Relaxed structures: Ge2As2Te5

A uniaxial stress strained Ge2As2Te5 along [11-20]. Positive strain is tensile. Indices refer to the conventional cell of the ordered crystal (P-3m1). The atoms and the rest of the lattice relaxed, so that the only stress is the imposed one.

Ge2As2Te5 (P-3m1), +0.5% uniaxial strain along [11-20], relaxed in rev-vdW-DF2 (VASP):
{"group": "C2/m", "cell": {"a": 7.181, "b": 4.17, "c": 16.639, "beta": 90.15}, "sites": [["As", "4i", 0.0001, 0, 0.8218], ["Ge", "4i", 0.1667, 0.5, 0.6066], ["Te", "2c", 0, 0, 0.5], ["Te", "4i", 0.1665, 0.5, 0.2894], ["Te", "4i", 0.1669, 0.5, 0.9151]]}

Ge2As2Te5 (P-3m1), +1% uniaxial strain along [11-20], relaxed in rev-vdW-DF2 (VASP):
{"group": "C2/m", "cell": {"a": 7.174, "b": 4.19, "c": 16.611, "beta": 90.31}, "sites": [["As", "4i", 0, 0, 0.822], ["Ge", "4i", 0.1667, 0.5, 0.6067], ["Te", "2c", 0, 0, 0.5], ["Te", "4i", 0.1664, 0.5, 0.2892], ["Te", "4i", 0.167, 0.5, 0.9154]]}
